Relaxed structures: Hf2ZrNi2Si3

The amount of Ga in Hf2ZrNi2Si3 was varied, by putting it in place of one Si atom (next to 1 Hf, 3 Ni, 1 Si and 4 Zr) in cells of 32 and 16 atoms. In each cell the atoms and the lattice relaxed.

Hf2ZrNi2Si3 (C2/m), relaxed in PBEsol:
{"group": "C2/m", "cell": {"a": 9.779, "b": 3.819, "c": 12.851, "beta": 90.05}, "sites": [["Hf", "4i", 0.073, 0.5, 0.1169], ["Hf", "4i", 0.1344, 0, 0.7506], ["Ni", "4i", 0.2184, 0.5, 0.5909], ["Ni", "4i", 0.2187, 0.5, 0.9119], ["Si", "4i", 0.1118, 0, 0.9594], ["Si", "4i", 0.1137, 0, 0.5403], ["Si", "4i", 0.1599, 0, 0.2485], ["Zr", "4i", 0.0734, 0.5, 0.3818]]}

Hf2ZrNi2Si3 (C2/m), relaxed in r2SCAN+rVV10:
{"group": "C2/m", "cell": {"a": 9.813, "b": 3.826, "c": 12.878, "beta": 90.07}, "sites": [["Hf", "4i", 0.0735, 0.5, 0.1167], ["Hf", "4i", 0.1337, 0, 0.7508], ["Ni", "4i", 0.2184, 0.5, 0.59], ["Ni", "4i", 0.2186, 0.5, 0.9132], ["Si", "4i", 0.1111, 0, 0.9593], ["Si", "4i", 0.1133, 0, 0.5406], ["Si", "4i", 0.1616, 0, 0.2481], ["Zr", "4i", 0.0739, 0.5, 0.3815]]}

Hf2ZrNi2Si3 (C2/m), relaxed in HSE06:
{"group": "C2/m", "cell": {"a": 9.853, "b": 3.83, "c": 12.913, "beta": 90.02}, "sites": [["Hf", "4i", 0.0737, 0.5, 0.1176], ["Hf", "4i", 0.133, 0, 0.7504], ["Ni", "4i", 0.2183, 0.5, 0.5881], ["Ni", "4i", 0.2186, 0.5, 0.9142], ["Si", "4i", 0.1108, 0, 0.9592], ["Si", "4i", 0.1123, 0, 0.5405], ["Si", "4i", 0.1626, 0, 0.2489], ["Zr", "4i", 0.0742, 0.5, 0.3814]]}

Ga substituting for Si (next to 1 Hf, 3 Ni, 1 Si and 4 Zr) in Hf2ZrNi2Si3 (C2/m), 8.33% Ga, relaxed in r2SCAN:
32
Lattice="-4.9072 1.9254 0.0008 4.9084 5.7792 -0.0007 0.0026 3.852 -12.9583" pbc="T T T"
Si -1.096 7.704 -12.427
Si 3.82 9.633 -12.427
Ni -2.143 5.776 -11.832
Ni 2.769 7.71 -11.83
Hf 0.733 5.781 -11.456
Hf 0.729 9.629 -11.453
Si -3.337 5.778 -9.752
Si 1.585 7.705 -9.753
Hf -1.313 3.852 -9.736
Hf -1.311 7.704 -9.735
Zr 0.737 5.794 -8.028
Zr 0.73 9.616 -8.023
Ni -2.086 5.78 -7.766
Ni 2.769 7.705 -7.67
Si -1.168 3.861 -7.001
Si -1.157 7.698 -6.998
Ga 1.142 3.853 -5.978
Si 1.111 7.702 -5.964
Ni -2.756 3.797 -5.241
Ni 2.148 5.831 -5.241
Zr -0.731 1.909 -4.934
Zr -0.751 5.794 -4.942
Si -1.56 3.848 -3.208
Hf 1.324 3.85 -3.208
Si 3.329 5.782 -3.193
Hf 1.315 7.708 -3.226
Hf -0.722 1.927 -1.498
Hf -0.723 5.776 -1.501
Ni -2.761 3.851 -1.133
Ni 2.146 5.777 -1.121
Si -3.81 1.926 -0.53
Si 1.097 3.851 -0.525

Ga substituting for Si (next to 1 Hf, 3 Ni, 1 Si and 4 Zr) in Hf2ZrNi2Si3 (C2/m), 8.33% Ga, relaxed in PBEsol:
32
Lattice="-4.8766 1.9176 -0.0002 4.8778 5.7559 0.0003 -0.0001 3.8367 -12.901" pbc="T T T"
Si -1.098 7.673 -12.374
Si 3.788 9.594 -12.372
Ni -2.132 5.753 -11.762
Ni 2.749 7.679 -11.761
Hf 0.722 5.758 -11.404
Hf 0.718 9.59 -11.401
Hf -1.313 3.837 -9.69
Si -3.337 5.754 -9.705
Hf -1.311 7.673 -9.69
Si 1.556 7.674 -9.705
Zr 0.725 5.77 -7.99
Zr 0.717 9.577 -7.985
Ni -2.075 5.756 -7.739
Ni 2.75 7.674 -7.649
Si -1.166 3.844 -6.964
Si -1.156 7.667 -6.962
Ga 1.137 3.837 -5.958
Si 1.108 7.672 -5.944
Ni -2.742 3.785 -5.206
Ni 2.131 5.804 -5.206
Zr -0.722 1.901 -4.915
Zr -0.743 5.771 -4.924
Si -1.532 3.833 -3.197
Hf 1.323 3.835 -3.199
Si 3.327 5.759 -3.182
Hf 1.313 7.676 -3.214
Hf -0.713 1.919 -1.493
Hf -0.713 5.753 -1.496
Ni -2.743 3.836 -1.146
Ni 2.133 5.754 -1.132
Si -3.78 1.918 -0.527
Si 1.097 3.835 -0.522

Ga substituting for Si (next to 1 Hf, 3 Ni, 1 Si and 4 Zr) in Hf2ZrNi2Si3 (C2/m), 8.33% Ga, relaxed in r2SCAN+rVV10:
32
Lattice="-4.8933 1.9211 0.0008 4.8945 5.7664 -0.0007 0.0025 3.8436 -12.9287" pbc="T T T"
Si -1.094 7.687 -12.399
Si 3.808 9.611 -12.399
Ni -2.136 5.763 -11.803
Ni 2.762 7.692 -11.801
Hf 0.731 5.769 -11.43
Hf 0.727 9.608 -11.427
Hf -1.31 3.844 -9.714
Si -3.33 5.765 -9.73
Hf -1.307 7.687 -9.713
Si 1.578 7.688 -9.73
Zr 0.734 5.78 -8.01
Zr 0.727 9.595 -8.005
Ni -2.081 5.767 -7.748
Ni 2.761 7.688 -7.655
Si -1.165 3.852 -6.984
Si -1.155 7.68 -6.982
Ga 1.139 3.844 -5.965
Si 1.109 7.685 -5.951
Ni -2.749 3.79 -5.227
Ni 2.141 5.816 -5.227
Zr -0.728 1.905 -4.922
Zr -0.748 5.781 -4.931
Si -1.553 3.84 -3.2
Hf 1.321 3.842 -3.202
Si 3.322 5.77 -3.186
Hf 1.312 7.69 -3.218
Hf -0.72 1.923 -1.495
Hf -0.72 5.763 -1.498
Ni -2.754 3.843 -1.132
Ni 2.14 5.764 -1.121
Si -3.799 1.922 -0.528
Si 1.095 3.843 -0.524

Ga substituting for Si (next to 1 Hf, 3 Ni, 1 Si and 4 Zr) in Hf2ZrNi2Si3 (C2/m), 8.33% Ga, relaxed in HSE06:
32
Lattice="-4.9179 1.9229 -0.0002 4.9194 5.7725 0.0009 -0.0003 3.8465 -12.9585" pbc="T T T"
Si -1.098 7.694 -12.426
Si 3.83 9.62 -12.426
Ni -2.152 5.767 -11.849
Ni 2.771 7.7 -11.844
Hf 0.731 5.773 -11.442
Hf 0.728 9.617 -11.44
Hf -1.312 3.847 -9.733
Si -3.334 5.77 -9.741
Hf -1.309 7.695 -9.731
Si 1.597 7.695 -9.743
Zr 0.737 5.789 -8.035
Zr 0.73 9.601 -8.029
Ni -2.094 5.773 -7.737
Ni 2.77 7.695 -7.639
Si -1.159 3.855 -7.003
Si -1.148 7.688 -6.999
Ga 1.134 3.848 -5.973
Si 1.099 7.693 -5.966
Ni -2.756 3.785 -5.273
Ni 2.16 5.83 -5.272
Zr -0.733 1.907 -4.928
Zr -0.754 5.785 -4.937
Si -1.576 3.843 -3.219
Hf 1.32 3.845 -3.206
Si 3.322 5.776 -3.203
Hf 1.311 7.699 -3.23
Hf -0.726 1.924 -1.512
Hf -0.726 5.769 -1.515
Ni -2.767 3.845 -1.118
Ni 2.151 5.771 -1.106
Si -3.825 1.923 -0.532
Si 1.094 3.846 -0.523

Ga substituting for Si (next to 1 Hf, 3 Ni, 1 Si and 4 Zr) in Hf2ZrNi2Si3 (C2/m), 16.7% Ga, relaxed in r2SCAN:
16
Lattice="0 -3.862 0 -4.9003 1.931 -0.0053 -0.0142 0 -13.0216" pbc="T T T"
Si -1.105 0 -12.485
Ni -2.152 -1.931 -11.897
Hf -4.181 0 -11.524
Si -3.353 -1.931 -9.819
Hf -1.325 0 -9.791
Zr -4.178 0 -8.089
Ni -2.093 -1.931 -7.834
Si -1.226 0 -7.027
Ga -3.776 -1.931 -6.031
Ni -2.757 0 -5.185
Zr -0.768 -1.931 -4.955
Hf -3.578 -1.931 -3.227
Si -1.545 0 -3.192
Hf -0.721 -1.931 -1.494
Ni -2.755 0 -1.13
Si -3.801 -1.931 -0.534

Ga substituting for Si (next to 1 Hf, 3 Ni, 1 Si and 4 Zr) in Hf2ZrNi2Si3 (C2/m), 16.7% Ga, relaxed in PBEsol:
16
Lattice="0 -3.8464 0 -4.8695 1.9232 -0.0057 -0.0154 0 -12.9607" pbc="T T T"
Si -1.105 0 -12.428
Ni -2.139 -1.923 -11.823
Hf -4.159 0 -11.469
Si -3.349 -1.923 -9.769
Hf -1.324 0 -9.742
Zr -4.159 0 -8.049
Ni -2.082 -1.923 -7.802
Si -1.222 0 -6.987
Ga -3.751 -1.923 -6.01
Ni -2.745 0 -5.154
Zr -0.759 -1.923 -4.936
Hf -3.549 -1.923 -3.218
Si -1.518 0 -3.182
Hf -0.712 -1.923 -1.488
Ni -2.737 0 -1.143
Si -3.77 -1.923 -0.532

Ga substituting for Si (next to 1 Hf, 3 Ni, 1 Si and 4 Zr) in Hf2ZrNi2Si3 (C2/m), 16.7% Ga, relaxed in r2SCAN+rVV10:
16
Lattice="0 -3.8533 0 -4.8862 1.9267 -0.0051 -0.0138 0 -12.9901" pbc="T T T"
Si -1.102 0 -12.455
Ni -2.144 -1.927 -11.865
Hf -4.169 0 -11.497
Si -3.345 -1.927 -9.795
Hf -1.322 0 -9.767
Zr -4.166 0 -8.068
Ni -2.088 -1.927 -7.814
Si -1.223 0 -7.008
Ga -3.764 -1.927 -6.017
Ni -2.751 0 -5.172
Zr -0.764 -1.927 -4.944
Hf -3.567 -1.927 -3.221
Si -1.539 0 -3.185
Hf -0.719 -1.927 -1.49
Ni -2.748 0 -1.13
Si -3.789 -1.927 -0.533

Ga substituting for Si (next to 1 Hf, 3 Ni, 1 Si and 4 Zr) in Hf2ZrNi2Si3 (C2/m), 16.7% Ga, relaxed in HSE06:
16
Lattice="0 -3.8602 0 -4.9114 1.9301 -0.0057 -0.0154 0 -13.0188" pbc="T T T"
Si -1.105 0 -12.481
Ni -2.16 -1.93 -11.912
Hf -4.194 0 -11.508
Si -3.349 -1.93 -9.807
Hf -1.322 0 -9.786
Zr -4.186 0 -8.098
Ni -2.1 -1.93 -7.804
Si -1.217 0 -7.027
Ga -3.795 -1.93 -6.029
Ni -2.754 0 -5.213
Zr -0.772 -1.93 -4.947
Hf -3.593 -1.93 -3.226
Si -1.562 0 -3.202
Hf -0.724 -1.93 -1.508
Ni -2.763 0 -1.114
Si -3.819 -1.93 -0.534
